Relaxed structures: KScTi2O6

In KScTi2O6, every Ti atom was replaced by Zr, Sn or Hf. Each began in the structure of KScTi2O6, and the atoms and the lattice relaxed within its symmetry.

KScSn2O6 (Amm2), held on the lattice of KScTi2O6, relaxed in PBEsol (VASP):
{"group": "Amm2", "cell": {"a": 7.636, "b": 5.415, "c": 5.669}, "sites": [["K", "2b", 0.5, 0, 0.0038], ["O", "2a", 0, 0, 0.5432], ["O", "2b", 0.5, 0, 0.5108], ["O", "8f", 0.2108, 0.2343, 0.7731], ["Sc", "2a", 0, 0, 0.9067], ["Sn", "4c", 0.2515, 0, 0.5003]]}
